Orthorhombic Mn2SeTe from first principles

Mn2SeTe was derived from Cd2SeTe (Pmmn; itself made from CdTe by substitution) by replacing Cd by Mn.

r2SCAN: meta-GGA DFT (VASP), gave the structure
PBEsol: plane-wave DFT (VASP), relaxed for itself
SevenNet-l3i5: machine-learned potential, relaxed for itself
WC: plane-wave DFT with the Wu-Cohen GGA (GPAW), at the r2SCAN geometry

Computing times, on virtual CPUs of a shared Intel Xeon server
Method | k-points | One run
r2SCAN (VASP) | 9×6×5 | not given
PBEsol (VASP) | 9×6×5 | not given
WC (GPAW) | 9×6×5 | 2 min on 8 CPUs
rSCAN (VASP) | 9×6×5 | not given
HSE06 (VASP) | 8×6×4 | not given
SevenNet-l3i5 | n/a | under 1 s on 1 CPU
PBEsol+DMFT (w2dynamics) | 10×6×4 | not given
One run is the wall time to compute the 8-atom cell from scratch, at fixed geometry with those k-points, plus any analysis of its bands, orbitals and charges, which differs between methods. HSE06 (VASP) takes its exact exchange from every second k-point along each axis. DMFT's k-points and times are for primitive cells, which can have fewer atoms, and one run covers its bands and all the iterations of its loop.

r2SCAN tends to overstate a metal's moments. The formation energy's elemental references include antiferromagnetic fcc Mn. Optical values are for the mean permittivity over polarisations, from direct transitions, broadened by 0.1 eV or more, and lack excitons, local fields and phonons. They have a k-mesh of their own (14×10×8), which can leave them a few per cent off. Free electrons have Gaussian fillings of 0.2 eV here, and an assumed damping of 0.1 eV. In tests on transparent crystals, the index at 589 nm was typically 11% too high in PBEsol and 6% too high in r2SCAN. In tests on known metals, the reflectance of orange or red light was typically 5 points off, but up to 30 in coloured ones such as copper and gold. Where d or f shells are partly filled, semilocal DFT can put their empty levels several eV too low, or make an insulator a metal, and the spectrum is then far off. In tests on known crystals, the index and extinction at 193 nm were typically 0.1 off, and at times 0.6. Bulk Mn2SeTe was computed with parallel spins. At its relaxed geometry under PBEsol, one antiparallel start ends about 55 meV per magnetic atom lower, so the moment, gap and stability given are not the ground state's.

The crystal is orthorhombic (Pmmn). Its primitive cell in POSCAR format:
Mn2SeTe
1.0
3.9901 0 0
0 5.7119 0
0 0 8.0351
Se Mn Te
2 4 2
Direct
0 0.5 0.1189
0.5 0 0.8811
0 0 0.645
0.5 0.5 0.355
0 0 0.11
0.5 0.5 0.89
0 0.5 0.6274
0.5 0 0.3726

Property | r2SCAN | PBEsol | SevenNet-l3i5 | WC
Formation energy (eV/atom) | −0.661 | −0.086 | −0.222 | n/a
Spin moment per atom (μB) | 2.49 | 2.15 | n/a | 2.33
Volume per atom (Å³) | 22.89 | 19.93 | 22.00 | n/a
Reflectance at 589 nm (%) | 33.3 | 25.1 | n/a | n/a
Refractive index at 589 nm | 3.71 | 2.33 | n/a | n/a
Extinction coefficient at 193 nm | 1.64 | 1.59 | n/a | n/a

It has no band gap in r2SCAN, and the states at the Fermi level are mainly Mn d and Te p. Dynamical mean-field theory (PBEsol+DMFT in w2dynamics; U = 6 eV and J = 0.76 eV on Mn d; a static U of 3 eV on Se p and 2 eV on Te p) describes the paramagnet at 600 K. Such results depend on U and J, and a gap is typically 0.6 eV off. The paramagnet is an insulator, whose states are 31% Mn d just below the gap and 91% just above. It has a gap of about 0.4 eV and unscreened d moments of up to 4.4 μB.

At 0 K, SevenNet-l3i5 finds no imaginary vibration in a supercell of 32 atoms.